Relaxed structures: BiBr3

In BiBr3, every Br atom was replaced by Cl or I. Each began in the structure of BiBr3, and the atoms and the lattice relaxed within its symmetry.

BiBr3 (C2/m), relaxed in PBE+D3(BJ) (VASP):
{"group": "C2/m", "cell": {"a": 7.154, "b": 12.386, "c": 6.846, "beta": 110.13}, "sites": [["Bi", "4g", 0, 0.1665, 0], ["Br", "4i", 0.2435, 0, 0.2624], ["Br", "8j", 0.2467, 0.1693, 0.7434]]}

BiCl3 (C2/m), relaxed in PBE+D3(BJ) (VASP):
{"group": "C2/m", "cell": {"a": 6.974, "b": 12.048, "c": 6.405, "beta": 111.07}, "sites": [["Bi", "4g", 0, 0.1662, 0], ["Cl", "4i", 0.233, 0, 0.2615], ["Cl", "8j", 0.243, 0.1733, 0.7464]]}

BiI3 (C2/m), relaxed in PBE+D3(BJ) (VASP):
{"group": "C2/m", "cell": {"a": 7.516, "b": 13.018, "c": 7.39, "beta": 109.54}, "sites": [["Bi", "4g", 0, 0.167, 0], ["I", "4i", 0.2485, 0.5, 0.7366], ["I", "8j", 0.2488, 0.1663, 0.7406]]}

BiCl3 (C2/m), held on the lattice of BiBr3, relaxed in PBE+D3(BJ) (VASP):
{"group": "C2/m", "cell": {"a": 7.154, "b": 12.386, "c": 6.846, "beta": 110.13}, "sites": [["Bi", "4g", 0, 0.1664, 0], ["Cl", "4i", 0.2117, 0, 0.243], ["Cl", "8j", 0.2387, 0.1824, 0.7601]]}
